Relaxed structures: Y2PtNi3Si4

One point defect at a time was put into Y2PtNi3Si4: Pt-on-Si antisite (site 1 of 3); Y vacancy. The perfect cell has 30 atoms. Its lattice was held, and the atoms relaxed.

Y2PtNi3Si4 (P-4m2), relaxed in r2SCAN:
{"group": "P-4m2", "cell": {"a": 3.968, "c": 9.635}, "sites": [["Ni", "1a", 0, 0, 0], ["Ni", "2g", 0, 0.5, 0.3786], ["Pt", "1b", 0.5, 0.5, 0], ["Si", "1c", 0.5, 0.5, 0.5], ["Si", "1d", 0, 0, 0.5], ["Si", "2g", 0, 0.5, 0.1414], ["Y", "2g", 0, 0.5, 0.7413]]}

Y2PtNi3Si4 (P-4m2), relaxed in PBEsol:
{"group": "P-4m2", "cell": {"a": 3.948, "c": 9.58}, "sites": [["Ni", "1a", 0, 0, 0], ["Ni", "2g", 0, 0.5, 0.3786], ["Pt", "1b", 0.5, 0.5, 0], ["Si", "1c", 0.5, 0.5, 0.5], ["Si", "1d", 0, 0, 0.5], ["Si", "2g", 0, 0.5, 0.1422], ["Y", "2g", 0, 0.5, 0.7414]]}

A neutral Pt-on-Si antisite (site 1 of 3) in Y2PtNi3Si4 (P-4m2), 30-atom cell, relaxed in r2SCAN:
{"group": "C222", "cell": {"a": 5.612, "b": 16.836, "c": 9.635}, "sites": [["Ni", "2a", 0, 0, 0], ["Ni", "4g", 0, 0.3331, 0], ["Ni", "4k", 0.25, 0.25, 0.3784], ["Ni", "8l", 0.2298, 0.088, 0.6293], ["Pt", "2b", 0, 0.5, 0], ["Pt", "2c", 0, 0.5, 0.5], ["Pt", "4g", 0, 0.1682, 0], ["Si", "2d", 0, 0, 0.5], ["Si", "4h", 0, 0.1704, 0.5], ["Si", "4h", 0, 0.337, 0.5], ["Si", "4k", 0.25, 0.25, 0.1429], ["Si", "8l", 0.2478, 0.0841, 0.8614], ["Y", "4k", 0.25, 0.25, 0.7412], ["Y", "8l", 0.2488, 0.4161, 0.2568]]}

A neutral Pt-on-Si antisite (site 1 of 3) in Y2PtNi3Si4 (P-4m2), 30-atom cell, relaxed in PBEsol:
{"group": "C222", "cell": {"a": 5.583, "b": 16.75, "c": 9.58}, "sites": [["Ni", "2a", 0, 0, 0], ["Ni", "4g", 0, 0.333, 0], ["Ni", "4k", 0.25, 0.25, 0.3789], ["Ni", "8l", 0.2292, 0.0879, 0.6297], ["Pt", "2b", 0, 0.5, 0], ["Pt", "2c", 0, 0.5, 0.5], ["Pt", "4g", 0, 0.1683, 0], ["Si", "2d", 0, 0, 0.5], ["Si", "4h", 0, 0.1702, 0.5], ["Si", "4h", 0, 0.3378, 0.5], ["Si", "4k", 0.25, 0.25, 0.1439], ["Si", "8l", 0.248, 0.0842, 0.8611], ["Y", "4k", 0.25, 0.25, 0.741], ["Y", "8l", 0.2483, 0.4163, 0.2564]]}

A neutral Y vacancy in Y2PtNi3Si4 (P-4m2), 30-atom cell, relaxed in r2SCAN:
29
Lattice="3.9683 3.9683 0 -7.9366 3.9683 0 0 0 9.6346" pbc="T T T"
Pt -1.978 1.973 0.025
Pt 1.978 1.995 0.025
Ni 0.003 3.971 0.004
Ni 3.966 3.966 0.004
Pt -1.984 5.952 0.01
Si -1.962 3.95 1.367
Si -5.975 3.987 1.367
Si 1.984 3.968 1.382
Y -3.96 1.984 2.509
Y -3.976 5.953 2.509
Ni -5.943 3.958 3.641
Ni -1.994 3.979 3.641
Ni 1.984 3.968 3.646
Si 0.009 0.059 4.771
Si -1.925 1.994 4.776
Si 1.924 1.974 4.776
Si -0.009 3.909 4.771
Si -3.968 3.968 4.83
Si -1.984 5.952 4.829
Ni 0 1.984 6.049
Ni 0.018 5.935 5.983
Ni -3.987 5.97 5.983
Y -5.951 3.963 7.131
Y -1.985 3.973 7.131
Y 1.984 3.968 7.094
Si -3.958 1.987 8.286
Si 0 1.984 8.304
Si -3.978 5.95 8.286
Ni -3.968 3.968 9.629

A neutral Y vacancy in Y2PtNi3Si4 (P-4m2), 30-atom cell, relaxed in PBEsol:
29
Lattice="3.9479 3.9479 0 -7.8959 3.9479 0 0 0 9.5797" pbc="T T T"
Pt -1.968 1.963 0.022
Pt 1.968 1.985 0.022
Pt -1.974 5.922 0.011
Si -1.947 3.927 1.367
Si 1.974 3.948 1.38
Si -5.949 3.969 1.367
Y -3.945 1.98 2.491
Y -3.951 5.916 2.491
Ni -5.913 3.937 3.621
Ni 1.974 3.948 3.621
Ni -1.983 3.959 3.621
Si 0.006 0.048 4.747
Si -0.006 3.9 4.747
Si -1.925 1.981 4.752
Si 1.925 1.967 4.752
Si -3.948 3.948 4.805
Si -1.974 5.922 4.804
Ni 0 1.974 6.006
Ni -3.965 5.937 5.953
Ni 0.017 5.907 5.953
Y -5.922 3.942 7.094
Y 1.974 3.948 7.057
Y -1.974 3.954 7.094
Si -3.94 1.978 8.23
Si 0 1.974 8.246
Si -3.956 5.918 8.23
Ni -3.948 3.948 9.579
Ni 0.004 3.953 9.578
Ni -3.952 7.891 9.578
